YZnIn (Imma)

YZnIn was modelled from YZnPb (Imma; itself made from ScAl2 by substitution) by replacing Pb by In.

Structure relaxed by PBE in the program Quantum ESPRESSO. Also run on that structure: r2SCAN (VASP). Relaxed separately: the machine-learned potential PET-OMat-S.

Computing times, on virtual CPUs of a shared server
Method | k-points | One run
PBE (Quantum ESPRESSO) | 8×8×8 | 2.5 min on 8 CPUs
r2SCAN (VASP) | 8×8×8 | not given
PET-OMat-S | n/a | under 1 s on 1 CPU
One run is the wall time to compute the 6-atom cell from scratch, at fixed geometry with those k-points, plus any analysis of its bands, orbitals and charges, which differs between methods.

The density of states is a broadened average over interpolated bands, and can be 20% or more from the value at the Fermi level itself.

The crystal is orthorhombic (Imma). Its primitive cell in POSCAR format:
YZnIn
1.0
-2.8015 2.9874 4.0412
2.8015 -2.9874 4.0412
2.8015 2.9874 -4.0412
Zn Y In
2 2 2
Direct
0 0 0.5
0 0.5 0
0.3719 0.1219 0.25
0.6281 0.8781 0.75
0.5 0.5 0
0 0.5 0.5

At 0 K, local-orbital PBEsol in the program SIESTA finds no imaginary vibration at the zone centre.

Property | Method and value
Formation energy (eV/atom) | PBE gives −0.366, PET-OMat-S gives −0.380
Volume per atom (Å³) | PBE gives 22.55, PET-OMat-S gives 22.42
Bulk modulus (GPa) | PET-OMat-S gives 60
Density of states at E_F (states/eV per atom) | PBE gives 0.83, r2SCAN gives 0.72
Highest phonon at Γ (cm⁻¹) | PET-OMat-S gives 210

It has no band gap in PBE, and the states at the Fermi level are mainly Y d.